Relaxed structures from a DFT study of interstitial C in Y2O3 (Ia-3)

They can include metastable forms and reference structures, such as a clean host or a free molecule. Learned potentials proposed many of the starting structures, and made any amorphous part.

A periodic cell (CO48Y32, charge +2), relaxed in r2SCAN:
81
Lattice="0 0 -10.6087 0 10.6087 0 10.6087 0 0" pbc="T T T"
Y 7.898 2.26 -10.557
Y 2.712 2.987 -10.603
Y 0.022 5.341 -10.587
Y 7.958 7.606 -10.593
Y 2.678 8.267 -10.59
Y 5.311 10.579 -10.593
Y 10.602 10.498 -10.548
O 3.816 1.358 -9.558
O 1.484 6.694 -9.591
O 6.806 3.903 -9.548
O 9.115 9.188 -9.529
O 1.036 3.777 -9.317
O 9.58 1.466 -9.228
O 3.961 4.244 -9.16
O 6.37 6.771 -9.232
O 4.267 9.101 -9.225
O 6.675 1.013 -9.099
O 9.247 6.321 -9.097
O 1.383 9.534 -9.075
Y 5.298 2.637 -8.315
Y 0.009 7.924 -8.291
Y 7.633 5.29 -7.956
Y 2.411 5.353 -8.041
Y 8.283 10.578 -7.952
Y 3 10.591 -7.947
Y 0.04 2.653 -7.644
Y 5.333 7.951 -7.62
O 3.969 6.362 -6.792
O 6.693 9.545 -6.763
O 1.386 1.052 -6.723
O 4.284 1.491 -6.686
O 6.329 3.791 -6.698
O 9.262 4.216 -6.724
O 1.106 6.816 -6.696
O 9.562 9.067 -6.67
O 1.667 3.968 -6.589
O 9.113 1.333 -6.358
O 6.825 6.66 -6.357
O 3.821 9.228 -6.355
Y 2.736 2.416 -5.422
Y 7.841 2.907 -5.406
Y 0.142 5.335 -5.418
Y 10.555 10.499 -5.392
Y 5.334 5.324 -5.3
Y 2.701 7.63 -5.302
Y 7.944 8.247 -5.284
Y 5.281 10.572 -5.29
C 0.226 3.043 -4.388
O 6.752 1.341 -4.267
O 3.857 3.944 -4.273
O 9.158 6.563 -4.267
O 1.505 9.305 -4.245
O 0.693 1.882 -3.983
O 9.666 3.352 -3.854
O 4.282 6.792 -3.921
O 6.351 9.089 -3.914
O 3.813 1.081 -3.829
O 6.779 4.209 -3.841
O 1.407 6.359 -3.839
O 9.238 9.527 -3.819
Y 5.301 2.634 -3
Y 0.012 7.928 -2.995
Y 3.002 5.294 -2.653
Y 8.267 5.333 -2.607
Y 2.387 10.518 -2.581
Y 7.608 10.578 -2.646
Y 5.319 7.931 -2.301
Y 10.574 2.583 -1.853
O 1.384 4.248 -1.479
O 6.705 6.329 -1.513
O 3.939 9.54 -1.498
O 9.2 0.949 -1.387
O 6.334 1.464 -1.377
O 4.282 3.807 -1.398
O 9.555 6.797 -1.379
O 1.068 9.062 -1.363
O 1.528 1.299 -1.03
O 9.072 3.928 -1.015
O 3.832 6.661 -1.035
O 6.797 9.207 -1.033
Y 5.335 5.282 -0.011

A periodic cell (CO48Y32, charge +4), relaxed in r2SCAN:
81
Lattice="0 0 -10.6087 0 10.6087 0 10.6087 0 0" pbc="T T T"
Y 7.929 2.291 -10.583
Y 2.727 3.013 -10.595
Y 5.302 5.314 -10.602
Y 0.02 5.356 -10.583
Y 2.694 8.265 -10.576
Y 0.043 10.553 -10.565
O 3.825 1.373 -9.591
O 6.806 3.919 -9.576
O 9.122 9.192 -9.611
O 1.51 6.675 -9.547
O 1.052 3.8 -9.243
O 6.358 6.795 -9.229
O 4.29 9.119 -9.235
O 6.673 1.023 -9.148
O 9.516 1.419 -9.054
O 3.928 4.269 -9.123
O 9.245 6.331 -9.097
O 1.391 9.549 -9.08
Y 5.296 2.65 -8.352
Y 0.017 7.931 -8.341
Y 8.203 10.441 -8.126
Y 2.355 5.324 -7.97
Y 7.611 5.313 -7.974
Y 3.032 10.598 -7.984
Y 0.09 2.697 -7.674
Y 5.307 7.952 -7.62
O 1.397 1.046 -6.766
O 9.193 4.147 -6.758
O 3.928 6.356 -6.787
O 9.529 9.158 -6.753
O 6.68 9.565 -6.777
O 4.313 1.49 -6.703
O 6.239 3.857 -6.723
O 1.036 6.86 -6.674
O 1.489 3.954 -6.347
O 6.819 6.684 -6.348
O 3.795 9.228 -6.349
O 9.594 1.668 -5.487
Y 2.805 2.376 -5.419
Y 7.678 3.066 -5.376
Y 0.026 5.422 -5.411
Y 0.204 10.256 -5.439
Y 5.294 5.378 -5.3
Y 2.712 7.594 -5.286
Y 7.944 8.284 -5.294
Y 5.279 10.564 -5.289
C 10.264 2.281 -4.58
O 6.783 1.373 -4.322
O 3.856 3.945 -4.273
O 9.112 6.587 -4.24
O 1.594 9.222 -4.186
O 0.736 1.754 -4.09
O 9.818 3.387 -4.068
O 4.277 6.814 -3.91
O 6.389 9.119 -3.915
O 9.33 9.542 -3.871
O 3.807 1.087 -3.83
O 6.762 4.245 -3.832
O 1.366 6.315 -3.838
Y 5.287 2.639 -2.979
Y 0.024 7.916 -2.947
Y 7.67 10.6 -2.663
Y 3.015 5.316 -2.646
Y 8.246 5.365 -2.575
Y 2.398 10.523 -2.554
Y 5.327 7.957 -2.302
Y 0.05 2.67 -1.958
O 6.691 6.343 -1.5
O 3.949 9.547 -1.493
O 9.271 1.034 -1.408
O 6.385 1.48 -1.412
O 4.286 3.813 -1.387
O 1.41 4.286 -1.437
O 9.555 6.792 -1.364
O 1.069 9.089 -1.336
O 1.534 1.357 -1.053
O 9.124 3.933 -1.063
O 6.833 9.236 -1.059
O 3.83 6.681 -1.043
Y 7.938 7.601 -0.003
Y 5.319 10.597 -0.025

A periodic cell (CO48Y32, atomic moments summing to 1.3 μB), relaxed in r2SCAN:
81
Lattice="0 0 -10.6087 0 10.6087 0 10.6087 0 0" pbc="T T T"
Y 0 0.01 -10.603
Y 7.93 2.3 -10.575
Y 2.662 3.015 -10.604
Y 0.004 5.356 -10.576
O 3.824 1.385 -9.591
O 6.789 3.938 -9.552
O 1.499 6.704 -9.57
O 9.122 9.234 -9.578
O 4.279 9.103 -9.262
O 9.567 1.499 -9.211
O 1.039 3.824 -9.236
O 6.361 6.79 -9.236
O 6.678 1.035 -9.128
O 3.934 4.268 -9.118
O 9.232 6.363 -9.103
O 1.391 9.561 -9.121
Y 5.326 2.66 -8.322
Y 0.011 7.949 -8.316
Y 2.323 5.327 -7.969
Y 3.035 10.594 -7.989
Y 8.283 10.602 -7.979
Y 7.633 5.292 -7.95
Y 0.026 2.641 -7.607
Y 5.315 7.947 -7.627
O 1.423 1.024 -6.86
O 9.257 4.241 -6.772
O 3.945 6.344 -6.8
O 6.688 9.544 -6.808
O 4.344 1.454 -6.738
O 6.372 3.793 -6.675
O 1.05 6.807 -6.676
O 9.528 9.06 -6.731
O 9.133 1.337 -6.371
O 1.553 3.951 -6.405
O 6.806 6.663 -6.367
O 3.825 9.219 -6.366
Y 0.002 10.467 -5.467
Y 2.811 2.383 -5.431
Y 7.994 2.974 -5.283
Y 0.041 5.261 -5.276
Y 5.342 5.309 -5.302
Y 2.677 7.604 -5.31
Y 7.949 8.264 -5.306
Y 5.328 10.585 -5.307
O 6.822 1.364 -4.258
O 3.866 3.946 -4.279
O 9.134 6.649 -4.278
O 1.524 9.25 -4.282
C 1.067 1.781 -4.074
O 9.552 3.832 -3.855
O 4.28 6.795 -3.929
O 6.353 9.103 -3.932
O 9.209 9.473 -3.858
O 3.955 1.044 -3.844
O 6.703 4.254 -3.81
O 1.399 6.353 -3.813
O 0.097 1.078 -3.574
Y 5.322 2.643 -3.001
Y 0.006 7.959 -3.009
Y 2.321 0.012 -2.65
Y 3.008 5.297 -2.659
Y 8.291 5.336 -2.656
Y 7.663 10.608 -2.664
Y 5.307 7.964 -2.316
Y 10.521 2.777 -2.115
O 6.674 6.364 -1.495
O 3.913 9.583 -1.52
O 9.169 1.055 -1.38
O 6.343 1.495 -1.385
O 4.267 3.815 -1.386
O 1.383 4.335 -1.436
O 9.565 6.826 -1.38
O 1.049 9.13 -1.389
O 1.486 1.413 -1.05
O 3.812 6.69 -1.052
O 6.801 9.237 -1.059
O 9.069 3.988 -0.967
Y 5.309 0.006 -0.032
Y 5.31 5.316 -0.005
Y 7.953 7.625 -0.005
Y 2.653 8.307 -0.018

A periodic cell (CO48Y32, charge -2), relaxed in r2SCAN:
81
Lattice="0 0 -10.6087 0 10.6087 0 10.6087 0 0" pbc="T T T"
Y 7.949 2.309 -10.582
Y 2.649 3.021 -10.605
Y 10.606 5.341 -10.598
O 3.84 1.395 -9.591
O 1.493 6.706 -9.584
O 9.119 9.227 -9.572
O 6.788 3.948 -9.55
O 4.29 9.104 -9.266
O 9.566 1.508 -9.207
O 1.034 3.84 -9.24
O 6.361 6.797 -9.24
O 6.682 1.041 -9.125
O 3.94 4.277 -9.12
O 9.228 6.368 -9.106
O 1.4 9.544 -9.131
Y 5.316 2.651 -8.311
Y 0.014 7.97 -8.3
Y 8.311 -0.001 -7.966
Y 2.321 5.336 -7.979
Y 3.034 10.607 -7.988
Y 7.631 5.303 -7.95
Y 0.038 2.646 -7.604
Y 5.319 7.96 -7.626
O 1.416 1.035 -6.971
O 9.252 4.264 -6.776
O 3.949 6.354 -6.818
O 6.704 9.542 -6.82
O 4.347 1.442 -6.737
O 6.37 3.807 -6.684
O 1.048 6.797 -6.681
O 9.555 9.102 -6.719
O 9.098 1.377 -6.383
O 1.56 3.978 -6.44
O 6.806 6.669 -6.371
O 3.834 9.215 -6.367
Y 0.041 0.028 -5.351
Y 2.693 2.327 -5.349
Y 7.986 2.996 -5.293
Y 0.065 5.211 -5.258
Y 5.319 5.304 -5.31
Y 2.66 7.607 -5.314
Y 7.984 8.278 -5.319
Y 5.332 10.602 -5.309
O 6.853 1.373 -4.261
O 3.878 3.947 -4.28
O 9.147 6.642 -4.292
O 1.516 9.194 -4.302
C 1.112 1.704 -4.046
O 9.482 3.852 -3.865
O 4.273 6.794 -3.938
O 6.347 9.094 -3.944
O 4.044 1.008 -3.818
O 6.683 4.278 -3.82
O 1.401 6.332 -3.815
O 9.166 9.438 -3.829
O 0.144 0.875 -3.355
Y 5.318 2.637 -3.014
Y 0.013 7.975 -3.027
Y 7.673 0.001 -2.663
Y 2.254 0.096 -2.721
Y 3.002 5.263 -2.675
Y 8.291 5.335 -2.66
Y 5.288 7.98 -2.326
Y 10.58 2.715 -2.23
O 6.665 6.373 -1.496
O 3.923 9.577 -1.511
O 6.338 1.505 -1.383
O 4.277 3.812 -1.385
O 1.39 4.342 -1.434
O 9.554 6.826 -1.386
O 1.027 9.106 -1.378
O 9.128 1.028 -1.341
O 3.806 6.677 -1.061
O 6.802 9.237 -1.062
O 9.074 3.985 -0.992
O 1.485 1.419 -0.94
Y 0.005 0.016 -0.014
Y 5.301 0.012 -0.044
Y 5.307 5.317 -0.011
Y 7.957 7.629 -0.01
Y 2.646 8.323 -0.043

A periodic cell (CO48Y32, charge -1, atomic moments summing to 0.6 μB), relaxed in r2SCAN:
81
Lattice="0 0 -10.6087 0 10.6087 0 10.6087 0 0" pbc="T T T"
Y 10.606 0.011 -10.602
Y 7.94 2.304 -10.584
Y 2.657 3.019 -10.604
Y 0.004 5.349 -10.585
O 3.835 1.389 -9.594
O 6.787 3.943 -9.552
O 1.502 6.703 -9.569
O 9.119 9.231 -9.567
O 4.286 9.1 -9.271
O 9.562 1.504 -9.209
O 1.039 3.833 -9.236
O 6.358 6.794 -9.239
O 6.682 1.037 -9.125
O 3.935 4.27 -9.119
O 9.231 6.368 -9.102
O 1.397 9.544 -9.13
Y 5.323 2.655 -8.314
Y 0.012 7.96 -8.302
Y 2.32 5.327 -7.969
Y 3.036 10.6 -7.996
Y 8.303 10.608 -7.961
Y 7.631 5.298 -7.95
Y 0.025 2.648 -7.619
Y 5.317 7.952 -7.626
O 1.421 1.044 -6.956
O 9.252 4.257 -6.776
O 3.946 6.347 -6.807
O 6.693 9.549 -6.812
O 4.342 1.45 -6.734
O 6.375 3.798 -6.679
O 1.052 6.799 -6.675
O 9.552 9.089 -6.718
O 9.131 1.363 -6.37
O 1.543 3.952 -6.408
O 6.808 6.671 -6.371
O 3.824 9.216 -6.367
Y 2.738 2.347 -5.397
Y 0.057 10.561 -5.402
Y 7.997 2.981 -5.285
Y 0.046 5.245 -5.265
Y 5.335 5.303 -5.307
Y 2.671 7.603 -5.308
Y 7.972 8.278 -5.312
Y 5.324 10.592 -5.308
O 6.828 1.366 -4.263
O 3.884 3.942 -4.291
O 9.138 6.647 -4.283
O 1.521 9.218 -4.274
C 1.084 1.729 -4.049
O 9.529 3.842 -3.87
O 4.277 6.791 -3.933
O 6.348 9.101 -3.938
O 3.976 1.03 -3.83
O 6.699 4.262 -3.812
O 1.402 6.341 -3.814
O 9.189 9.445 -3.832
O 0.032 1.045 -3.513
Y 5.32 2.64 -3.012
Y 0.009 7.96 -3.013
Y 2.293 0.043 -2.675
Y 7.674 0 -2.667
Y 3.003 5.266 -2.674
Y 8.296 5.328 -2.656
Y 5.298 7.968 -2.323
Y 10.566 2.745 -2.168
O 6.673 6.367 -1.498
O 3.912 9.587 -1.525
O 9.149 1.03 -1.351
O 6.34 1.498 -1.387
O 4.274 3.809 -1.387
O 1.399 4.347 -1.42
O 9.562 6.827 -1.378
O 1.042 9.13 -1.388
O 3.811 6.682 -1.061
O 6.801 9.236 -1.062
O 1.482 1.406 -0.998
O 9.076 3.989 -0.98
Y 5.31 0.01 -0.037
Y 5.308 5.315 -0.01
Y 7.954 7.628 -0.004
Y 2.651 8.309 -0.031

A periodic cell (CO48Y32, charge +1, atomic moments summing to 0.7 μB), relaxed in r2SCAN:
81
Lattice="0 0 -10.6087 0 10.6087 0 10.6087 0 0" pbc="T T T"
Y 7.926 2.271 -10.57
Y 2.7 2.997 -10.59
Y 0.011 5.333 -10.577
Y 7.962 7.606 -10.602
Y 2.665 8.293 -10.602
Y 10.607 10.542 -10.558
Y 5.305 10.596 -10.605
O 3.818 1.365 -9.555
O 6.814 3.91 -9.553
O 1.478 6.71 -9.594
O 9.12 9.198 -9.548
O 1.042 3.796 -9.284
O 9.58 1.475 -9.218
O 3.969 4.259 -9.158
O 6.364 6.779 -9.237
O 4.268 9.108 -9.23
O 6.674 1.019 -9.106
O 9.238 6.336 -9.097
O 1.384 9.546 -9.076
Y 5.298 2.642 -8.304
Y 0.005 7.928 -8.282
Y 2.401 5.362 -8.042
Y 8.28 10.574 -7.958
Y 7.638 5.288 -7.946
Y 2.999 10.607 -7.94
Y 0.041 2.648 -7.613
Y 5.331 7.957 -7.62
O 9.264 4.226 -6.75
O 3.97 6.367 -6.794
O 6.683 9.551 -6.761
O 1.382 1.034 -6.741
O 4.265 1.504 -6.67
O 6.341 3.797 -6.695
O 1.088 6.793 -6.679
O 9.544 9.062 -6.676
O 1.697 3.979 -6.586
O 9.092 1.319 -6.377
O 6.817 6.661 -6.355
O 3.813 9.226 -6.354
Y 2.655 2.404 -5.358
Y 7.893 2.907 -5.379
Y 0.165 5.237 -5.36
Y 10.559 10.519 -5.366
Y 5.331 5.309 -5.301
Y 2.689 7.619 -5.3
Y 7.949 8.24 -5.283
Y 5.268 10.584 -5.286
C 0.33 2.966 -4.383
O 6.754 1.341 -4.269
O 3.859 3.937 -4.27
O 9.165 6.553 -4.268
O 1.498 9.278 -4.258
O 0.657 1.653 -3.959
O 9.653 3.345 -3.92
O 4.284 6.79 -3.921
O 6.346 9.093 -3.914
O 3.819 1.078 -3.814
O 6.765 4.209 -3.833
O 1.417 6.357 -3.822
O 9.226 9.507 -3.812
Y 5.303 2.635 -3.005
Y 0.01 7.917 -3.002
Y 3.005 5.288 -2.651
Y 8.286 5.305 -2.628
Y 2.33 10.556 -2.61
Y 7.62 10.592 -2.65
Y 5.31 7.943 -2.302
Y 0.001 2.63 -1.962
O 6.712 6.331 -1.527
O 3.919 9.564 -1.512
O 9.214 0.98 -1.402
O 6.343 1.474 -1.381
O 4.284 3.802 -1.393
O 1.402 4.283 -1.429
O 9.558 6.79 -1.382
O 1.05 9.084 -1.371
O 1.528 1.334 -1.023
O 9.091 3.93 -1.018
O 3.832 6.673 -1.029
O 6.797 9.216 -1.036
Y 5.342 5.285 -0.019

A periodic cell (CO48Y32, charge +3, atomic moments summing to 0.5 μB), relaxed in r2SCAN:
81
Lattice="0 0 -10.6087 0 10.6087 0 10.6087 0 0" pbc="T T T"
Y 7.927 2.283 -10.607
Y 2.736 3.011 -10.57
Y 5.306 5.3 -10.6
Y 0.012 5.36 -10.563
Y 7.942 7.614 -10.604
Y 2.684 8.262 -10.585
Y 0.016 10.544 -10.575
O 3.834 1.369 -9.58
O 6.815 3.915 -9.587
O 9.126 9.203 -9.598
O 1.507 6.675 -9.543
O 6.67 0.994 -9.222
O 9.568 1.442 -9.193
O 1.039 3.792 -9.224
O 6.353 6.787 -9.236
O 4.276 9.115 -9.247
O 3.941 4.257 -9.105
O 9.238 6.339 -9.089
O 1.389 9.551 -9.092
Y 5.355 2.62 -8.337
Y 0.004 7.949 -8.338
Y 8.166 10.535 -8.07
Y 2.348 5.311 -7.964
Y 7.603 5.306 -7.972
Y 3.02 10.597 -7.986
Y 0.016 2.67 -7.669
Y 5.289 7.939 -7.633
O 1.374 1.046 -6.763
O 3.918 6.35 -6.777
O 6.663 9.52 -6.809
O 4.297 1.49 -6.715
O 6.213 3.902 -6.731
O 9.193 4.185 -6.735
O 1.04 6.857 -6.675
O 9.523 9.134 -6.743
O 1.474 3.942 -6.35
O 6.81 6.683 -6.356
O 3.794 9.231 -6.357
Y 7.691 2.962 -5.477
O 9.656 1.699 -5.353
Y 2.803 2.377 -5.424
Y 0.028 5.42 -5.408
Y 0.155 10.278 -5.438
Y 5.311 5.368 -5.288
Y 2.711 7.601 -5.287
Y 7.934 8.278 -5.307
Y 5.315 10.58 -5.326
C 10.341 2.338 -4.478
O 6.767 1.359 -4.273
O 3.85 3.944 -4.273
O 9.109 6.591 -4.244
O 1.569 9.234 -4.206
O 0.828 1.819 -4.001
O 9.896 3.464 -4.002
O 6.775 4.212 -3.868
O 4.268 6.813 -3.905
O 6.376 9.108 -3.934
O 9.313 9.528 -3.869
O 3.817 1.079 -3.847
O 1.369 6.323 -3.83
Y 5.298 2.638 -2.992
Y 0.013 7.913 -2.948
Y 7.657 10.596 -2.677
Y 3.014 5.308 -2.643
Y 8.238 5.347 -2.596
Y 2.392 10.532 -2.571
Y 5.328 7.951 -2.31
Y 0.069 2.677 -1.901
O 9.268 1.031 -1.458
O 6.691 6.333 -1.506
O 3.937 9.536 -1.515
O 6.372 1.473 -1.422
O 4.286 3.807 -1.383
O 1.42 4.305 -1.403
O 9.549 6.787 -1.363
O 1.075 9.079 -1.356
O 9.12 3.944 -1.057
O 6.821 9.225 -1.07
O 1.557 1.349 -1.037
O 3.833 6.675 -1.041
Y 5.303 10.595 -0.049

A periodic cell (CO48Y32, charge +2), relaxed in r2SCAN:
81
Lattice="0 0 -10.6087 0 10.6087 0 10.6087 0 0" pbc="T T T"
O 3.805 1.388 -9.603
O 6.79 3.924 -9.599
O 1.482 6.707 -9.638
O 9.101 9.246 -9.594
O 9.544 1.514 -9.259
O 6.355 6.785 -9.275
O 4.255 9.134 -9.279
O 6.669 1.05 -9.156
O 1.071 3.844 -9.158
O 3.928 4.268 -9.192
O 9.225 6.36 -9.144
O 1.363 9.573 -9.146
Y 5.299 2.654 -8.331
Y 10.585 7.973 -8.338
Y 2.362 5.425 -8.115
Y 7.63 5.302 -8.02
Y 3 10.578 -8.022
Y 8.268 10.603 -7.996
Y 10.524 2.596 -7.703
Y 5.324 7.998 -7.694
O 1.34 1.058 -6.864
O 4.011 6.394 -6.942
O 9.304 4.26 -6.819
O 6.681 9.582 -6.821
O 4.269 1.439 -6.723
O 6.354 3.837 -6.707
O 1.024 6.753 -6.734
O 9.546 9.106 -6.719
O 9.086 1.375 -6.392
O 6.841 6.705 -6.408
O 3.794 9.216 -6.371
O 1.85 4.029 -6.107
Y 5.417 5.435 -5.391
Y 2.635 1.964 -5.339
Y 7.946 2.986 -5.334
C 2.639 4.768 -5.317
Y 10.485 5.432 -5.272
Y 2.636 7.525 -5.33
Y 7.943 8.33 -5.336
Y 5.324 10.563 -5.336
Y 10.559 10.563 -5.334
O 3.461 4.014 -4.594
O 6.797 1.375 -4.278
O 9.044 6.701 -4.269
O 1.478 9.226 -4.299
O 0.998 1.447 -3.955
O 9.54 3.842 -3.961
O 6.336 9.107 -3.954
O 4.264 6.748 -3.928
O 9.198 9.585 -3.852
O 3.932 1.066 -3.814
O 6.592 4.258 -3.844
O 1.257 6.424 -3.697
Y 5.356 2.605 -2.969
Y 10.553 8.01 -2.967
Y 2.275 10.582 -2.653
Y 7.613 10.604 -2.675
Y 8.259 5.308 -2.65
Y 2.909 5.435 -2.557
Y 10.587 2.654 -2.338
Y 5.303 7.972 -2.332
O 9.213 1.051 -1.515
O 4.202 3.845 -1.515
O 1.348 4.265 -1.48
O 6.662 6.36 -1.524
O 3.911 9.575 -1.529
O 6.336 1.517 -1.415
O 9.528 6.788 -1.391
O 1.02 9.141 -1.392
O 1.47 1.389 -1.07
O 9.094 3.926 -1.073
O 6.784 9.247 -1.074
O 3.796 6.71 -1.035
Y 5.29 0.01 -0.035
Y 10.592 0.011 -0.029
Y 7.941 2.313 -0.033
Y 2.637 2.996 -0.032
Y 5.322 5.306 -0.044
Y 10.565 5.306 -0.019
Y 7.941 7.632 -0.029
Y 2.638 8.34 -0.032

A periodic cell (CO48Y32, atomic moments summing to 1.3 μB), relaxed in r2SCAN:
81
Lattice="0 0 -10.6087 0 10.6087 0 10.6087 0 0" pbc="T T T"
Y 0.015 0.068 -10.602
Y 7.974 2.354 -10.603
Y 2.676 3.036 -10.598
Y 10.597 5.316 -10.594
Y 7.971 7.659 -10.576
Y 5.292 5.405 -10.542
O 6.807 3.964 -9.558
O 1.416 6.701 -9.626
O 9.148 9.279 -9.553
O 3.826 1.393 -9.547
C 4.388 8.951 -9.328
O 9.584 1.55 -9.223
O 1.079 3.852 -9.219
O 1.432 9.591 -9.162
O 6.701 1.079 -9.124
O 3.95 4.291 -9.097
O 9.256 6.376 -9.096
O 6.456 6.806 -9.141
O 3.897 7.777 -9.034
Y 5.331 2.684 -8.292
Y 0.029 7.992 -8.311
Y 8.32 0.037 -7.95
Y 2.362 5.399 -7.974
Y 3.002 0.052 -7.929
Y 7.667 5.3 -7.944
Y 0.042 2.703 -7.609
Y 5.453 7.871 -7.405
O 1.412 1.08 -6.803
O 9.284 4.282 -6.78
O 4.282 1.519 -6.675
O 6.393 3.807 -6.661
O 3.975 6.286 -6.671
O 1.091 6.847 -6.69
O 9.612 9.155 -6.68
O 6.756 9.591 -6.74
O 1.545 3.98 -6.358
O 3.868 9.243 -6.357
O 9.152 1.411 -6.345
O 6.894 6.651 -6.253
Y 0.034 0.035 -5.313
Y 5.34 0.036 -5.292
Y 2.687 2.357 -5.305
Y 8.003 3.016 -5.285
Y 0.044 5.337 -5.305
Y 2.701 7.629 -5.287
Y 8.025 8.347 -5.271
Y 5.346 5.283 -5.244
O 6.827 1.406 -4.253
O 1.524 9.266 -4.275
O 3.847 3.933 -4.232
O 9.158 6.713 -4.249
O 1.066 1.548 -3.941
O 9.604 3.861 -3.92
O 4.312 6.815 -3.908
O 6.381 9.143 -3.92
O 3.953 1.079 -3.811
O 6.728 4.26 -3.765
O 1.416 6.382 -3.805
O 9.266 9.61 -3.818
Y 5.333 2.681 -2.972
Y 0.01 7.982 -3.018
Y 7.654 0.034 -2.652
Y 2.314 0.059 -2.676
Y 3.022 5.315 -2.648
Y 8.319 5.347 -2.632
Y 0.023 2.697 -2.308
Y 5.324 7.995 -2.297
O 9.255 1.092 -1.49
O 1.397 4.29 -1.484
O 3.91 9.603 -1.529
O 6.389 1.532 -1.385
O 6.695 6.394 -1.449
O 9.584 6.838 -1.368
O 0.97 9.203 -1.438
O 4.298 3.85 -1.344
O 9.119 3.954 -1.053
O 3.8 6.708 -1.103
O 6.834 9.285 -1.061
O 1.518 1.425 -1.045
Y 2.501 8.261 -0.174
Y 5.335 0.082 -0.059

A periodic cell (CO48Y32, charge -1, atomic moments summing to 0.7 μB), relaxed in r2SCAN:
81
Lattice="0 0 -10.6087 0 10.6087 0 10.6087 0 0" pbc="T T T"
Y 2.624 8.25 -10.601
Y 10.538 10.556 -10.591
O 3.776 1.349 -9.593
O 6.778 3.903 -9.584
O 1.463 6.624 -9.578
O 9.052 9.176 -9.552
O 1.044 3.753 -9.283
O 4.24 9.103 -9.253
O 9.523 1.451 -9.235
O 3.905 4.219 -9.151
O 9.212 6.301 -9.153
O 6.347 6.792 -9.245
O 6.636 1.007 -9.145
O 1.339 9.517 -9.103
Y 5.276 2.622 -8.329
Y 10.575 7.906 -8.313
Y 2.292 5.247 -7.998
Y 7.595 5.276 -7.988
Y 2.978 10.58 -7.977
Y 8.255 10.577 -7.968
Y 10.606 2.607 -7.653
Y 5.286 7.947 -7.637
O 1.361 1.011 -6.809
O 9.237 4.235 -6.847
O 3.905 6.319 -6.85
O 6.669 9.529 -6.814
O 4.226 1.47 -6.707
O 6.334 3.781 -6.725
O 1.024 6.753 -6.711
O 9.538 9.077 -6.705
O 9.11 1.351 -6.392
O 1.485 3.88 -6.374
O 6.784 6.657 -6.386
O 3.798 9.19 -6.388
Y 5.282 5.283 -5.352
Y 2.631 2.272 -5.312
Y 7.965 2.984 -5.347
Y 10.607 5.264 -5.329
Y 2.634 7.595 -5.335
Y 7.93 8.266 -5.327
Y 5.288 10.6 -5.304
Y 10.581 10.566 -5.329
O 6.897 1.377 -4.288
O 3.812 3.914 -4.303
O 9.102 6.641 -4.3
O 1.396 9.135 -4.305
O 9.564 3.785 -3.951
O 4.239 6.776 -3.966
O 6.353 9.069 -3.954
O 0.995 1.433 -3.93
O 6.717 4.32 -3.9
O 1.359 6.298 -3.839
O 9.209 9.526 -3.829
C 3.993 0.94 -3.664
Y 5.407 2.704 -2.992
Y 10.569 7.891 -3.034
Y 3 5.272 -2.682
Y 8.289 5.283 -2.679
Y 7.591 10.582 -2.684
Y 2.142 10.497 -2.594
O 3.629 1.49 -2.461
Y 10.571 2.594 -2.313
Y 5.254 7.949 -2.34
O 9.19 0.985 -1.497
O 1.364 4.214 -1.545
O 6.657 6.332 -1.526
O 3.841 9.459 -1.469
O 6.387 1.48 -1.39
O 4.302 3.911 -1.388
O 9.536 6.747 -1.4
O 0.951 9.01 -1.346
O 9.089 3.886 -1.067
O 3.779 6.663 -1.058
O 6.746 9.209 -1.067
O 1.327 1.34 -0.957
Y 5.224 0.007 -0.092
Y 2.672 2.926 -0.125
Y 7.934 2.273 -0.006
Y 5.278 5.306 -0.011
Y 10.596 5.251 -0.027
Y 7.923 7.584 -0.033

A periodic cell (CO48Y32, charge -2), relaxed in r2SCAN:
81
Lattice="0 0 -10.6087 0 10.6087 0 10.6087 0 0" pbc="T T T"
Y 0.011 0.01 -10.563
Y 7.979 2.328 -10.55
Y 0.051 5.336 -10.563
Y 2.668 2.99 -10.546
Y 5.315 5.303 -10.535
Y 8.005 7.597 -10.534
O 3.823 1.395 -9.497
O 6.822 3.937 -9.497
O 1.53 6.712 -9.516
O 9.156 9.228 -9.486
O 9.588 1.497 -9.177
O 1.055 3.838 -9.176
O 6.37 6.799 -9.158
O 4.268 9.108 -9.185
O 6.712 1.07 -9.08
O 1.407 9.585 -9.092
O 3.943 4.265 -9.029
O 9.282 6.342 -9.03
Y 5.323 2.613 -8.246
Y 0.057 7.986 -8.24
Y 3.03 0.001 -7.922
Y 8.268 0.003 -7.921
Y 7.631 5.303 -7.893
Y 2.334 5.361 -7.89
Y 10.605 2.681 -7.575
Y 5.306 7.97 -7.558
O 1.37 1.073 -6.801
O 9.241 4.281 -6.717
O 3.942 6.369 -6.713
O 9.564 9.144 -6.663
O 6.658 9.569 -6.73
O 4.277 1.461 -6.633
O 6.382 3.782 -6.64
O 1.085 6.845 -6.592
O 9.077 1.408 -6.338
O 1.489 3.976 -6.324
O 6.818 6.673 -6.305
O 3.798 9.219 -6.308
Y 10.569 0.041 -5.294
Y 2.656 2.344 -5.313
Y 0.031 5.341 -5.251
Y 5.316 5.266 -5.265
Y 7.98 8.31 -5.29
Y 7.94 2.98 -5.234
Y 2.736 7.689 -5.085
Y 5.176 10.504 -5.073
O 1.326 9.243 -4.339
O 6.748 1.354 -4.207
O 3.802 3.935 -4.232
O 9.127 6.694 -4.212
O 3.836 1.2 -3.85
O 0.984 1.579 -3.942
O 9.566 3.835 -3.877
O 4.362 6.646 -3.875
O 6.484 9.066 -3.894
O 9.226 9.611 -3.781
O 6.693 4.238 -3.746
O 1.401 6.367 -3.72
Y 10.596 7.999 -2.969
O 3.731 9.163 -3.045
Y 5.274 2.609 -2.929
Y 2.213 0.066 -2.685
Y 7.609 0.003 -2.585
Y 3.044 5.305 -2.594
Y 8.318 5.302 -2.596
Y 5.421 7.922 -2.296
Y 0.004 2.681 -2.25
C 4.127 9.738 -1.724
O 9.257 1.059 -1.453
O 1.4 4.281 -1.438
O 6.754 6.271 -1.364
O 1.021 9.146 -1.36
O 6.449 1.586 -1.322
O 4.271 3.805 -1.31
O 9.598 6.802 -1.329
O 1.447 1.439 -0.971
O 9.153 3.95 -0.982
O 3.845 6.664 -0.981
O 6.975 9.214 -0.959
Y 5.293 10.585 -0.065
Y 2.712 8.351 -0.025
